InGaNAs (P3m1)

The starting structure is that of InN (P6_3mc), with half of the In replaced by Ga and half of the N replaced by As in one ordered arrangement.

The geometry is from PBEsol (Quantum ESPRESSO, 50 Ry cutoff) under symmetry constraints. Values from the machine-learned potential MACE-MPA-0 and revPBE (our DFT code) follow a separate relaxation.

Computing times, on virtual CPUs of a shared Intel Xeon (Granite Rapids) server
Method | k-points | One run
PBEsol (Quantum ESPRESSO) | 13×13×7 | not given
revPBE (our DFT code) | 13×13×7 | 25 s on 1 CPU
r2SCAN+D3(BJ)+SOC (our DFT code) | 13×13×7 | 5.6 min on 1 CPU
HSE06 (our DFT code) | 7×7×4 | 3.3 min on 1 CPU
MACE-MPA-0 | n/a | under 1 s on 1 CPU
One run is the wall time to compute the 4-atom cell from scratch, at fixed geometry with those k-points, plus any analysis of its bands, orbitals and charges, which differs between methods.

The density of states is a broadened average over interpolated bands, and can be 20% or more from the value at the Fermi level itself.

Trigonal, P3m1 (No. 156), with a = 3.746 Å, c = 6.184 Å
N 1a (0, 0, 0.364)
Ga 1a (0, 0, 0.049)
As 1b (1/3, 2/3, 0.887)
In 1b (1/3, 2/3, 0.460)

At 0 K, MACE-MPA-0 finds no imaginary vibration in a supercell of 32 atoms.

Property | PBEsol | MACE-MPA-0 | revPBE
Formation energy (eV/atom) | −0.113 | −0.107 | −0.005
Volume per atom (Å³) | 18.79 | 19.52 | 20.05
Bulk modulus (GPa) | n/a | 72 | n/a
Density of states at E_F (states/eV per atom) | 0.11 | n/a | 0.12

It has no band gap in PBEsol. Local-orbital PBEsol in the program CP2K has no result, as it failed a test of convergence.